Relaxed structures: TiO2

The outermost plane of Ti on both faces of a (001) film of TiO2 was replaced by V, Hf or Ta. The film has 15 atoms in its cell. They relaxed, at the in-plane lattice that an earlier step gave it.

A (001) film of TiO2, about 7 Å thick, relaxed in PBEsol (VASP):
15
Lattice="4.5942 0 0 0 4.5942 0 0 0 18.893" pbc="T T F"
O 3.614 0.981 6.495
O 0.981 3.614 6.495
Ti 2.297 2.297 6.704
Ti 0 0 7.796
O 1.395 1.395 7.977
O 3.199 3.199 7.977
O 3.688 0.907 9.447
Ti 2.297 2.297 9.447
O 0.907 3.688 9.447
O 1.395 1.395 10.916
O 3.199 3.199 10.916
Ti 0 0 11.097
Ti 2.297 2.297 12.189
O 3.614 0.981 12.398
O 0.981 3.614 12.398

A (001) film of TiO2, about 7 Å thick, with V for the outermost Ti, relaxed in PBEsol (VASP):
15
Lattice="4.5942 0 0 0 4.5942 0 0 0 18.9037" pbc="T T F"
O 3.529 1.065 6.546
O 1.065 3.529 6.546
V 2.297 2.297 6.894
Ti 0 0 7.87
O 1.339 1.339 8.029
O 3.255 3.255 8.029
O 3.704 0.89 9.452
Ti 2.297 2.297 9.452
O 0.89 3.704 9.452
O 1.339 1.339 10.875
O 3.255 3.255 10.875
Ti 0 0 11.033
V 2.297 2.297 12.009
O 3.529 1.065 12.358
O 1.065 3.529 12.358

A (001) film of TiO2, about 7 Å thick, with Hf for the outermost Ti, relaxed in PBEsol (VASP):
15
Lattice="4.5942 0 0 0 4.5942 0 0 0 18.9037" pbc="T T F"
O 3.69 0.904 6.42
O 0.904 3.69 6.42
Hf 2.297 2.297 6.576
Ti 0 0 7.813
O 1.384 1.384 7.991
O 3.21 3.21 7.991
O 3.678 0.916 9.452
Ti 2.297 2.297 9.452
O 0.916 3.678 9.452
O 1.384 1.384 10.913
O 3.21 3.21 10.913
Ti 0 0 11.091
Hf 2.297 2.297 12.328
O 3.69 0.904 12.484
O 0.904 3.69 12.484

A (001) film of TiO2, about 7 Å thick, with Ta for the outermost Ti, relaxed in PBEsol (VASP):
15
Lattice="4.5942 0 0 0 4.5942 0 0 0 18.9037" pbc="T T F"
O 3.622 0.972 6.426
O 0.972 3.622 6.426
Ta 2.297 2.297 6.784
Ti 0 0 7.843
O 1.315 1.315 8.039
O 3.279 3.279 8.039
O 3.689 0.906 9.452
Ti 2.297 2.297 9.452
O 0.906 3.689 9.452
O 1.315 1.315 10.865
O 3.279 3.279 10.865
Ti 0 0 11.061
Ta 2.297 2.297 12.12
O 3.622 0.972 12.477
O 0.972 3.622 12.477
